Relaxed structures: SnGeSi3

In SnGeSi3, every Sn atom was replaced by C or Pb. Each began in the structure of SnGeSi3, and the atoms and the lattice relaxed within its symmetry.

SnGeSi3 (Imm2), relaxed in PBEsol (VASP):
{"group": "Imm2", "cell": {"a": 4.023, "b": 20.103, "c": 5.71}, "sites": [["Ge", "4d", 0, 0.3004, 0.4992], ["Si", "2a", 0, 0, 0.2272], ["Si", "2b", 0, 0.5, 0.5017], ["Si", "4d", 0, 0.2069, 0.2364], ["Si", "4d", 0, 0.402, 0.2751], ["Sn", "4d", 0, 0.1023, 0.4999]]}

CGeSi3 (Imm2), relaxed in PBEsol (VASP):
{"group": "Imm2", "cell": {"a": 3.507, "b": 17.729, "c": 5.084}, "sites": [["C", "4d", 0, 0.4094, 0.4995], ["Ge", "4d", 0, 0.1998, 0.5075], ["Si", "2a", 0, 0, 0.4983], ["Si", "2b", 0, 0.5, 0.7076], ["Si", "4d", 0, 0.0972, 0.8056], ["Si", "4d", 0, 0.3207, 0.7094]]}

PbGeSi3 (Imm2), relaxed in PBEsol (VASP):
{"group": "Imm2", "cell": {"a": 4.051, "b": 20.286, "c": 5.793}, "sites": [["Ge", "4d", 0, 0.1997, 0.5014], ["Pb", "4d", 0, 0.3964, 0.5009], ["Si", "2a", 0, 0, 0.4973], ["Si", "2b", 0, 0.5, 0.7776], ["Si", "4d", 0, 0.0979, 0.7159], ["Si", "4d", 0, 0.2906, 0.7694]]}

PbGeSi3 (Imm2), held on the lattice of SnGeSi3, relaxed in r2SCAN (VASP):
{"group": "Imm2", "cell": {"a": 4.032, "b": 20.137, "c": 5.721}, "sites": [["Ge", "4d", 0, 0.1997, 0.5014], ["Pb", "4d", 0, 0.3964, 0.5006], ["Si", "2a", 0, 0, 0.4969], ["Si", "2b", 0, 0.5, 0.7774], ["Si", "4d", 0, 0.0979, 0.7164], ["Si", "4d", 0, 0.2907, 0.7696]]}

PbGeSi3 (Imm2), held on the lattice of SnGeSi3, relaxed in PBEsol (VASP):
{"group": "Imm2", "cell": {"a": 4.026, "b": 20.101, "c": 5.706}, "sites": [["Ge", "4d", 0, 0.1995, 0.5009], ["Pb", "4d", 0, 0.3961, 0.5012], ["Si", "2a", 0, 0, 0.4965], ["Si", "2b", 0, 0.5, 0.7772], ["Si", "4d", 0, 0.0978, 0.7161], ["Si", "4d", 0, 0.2903, 0.77]]}
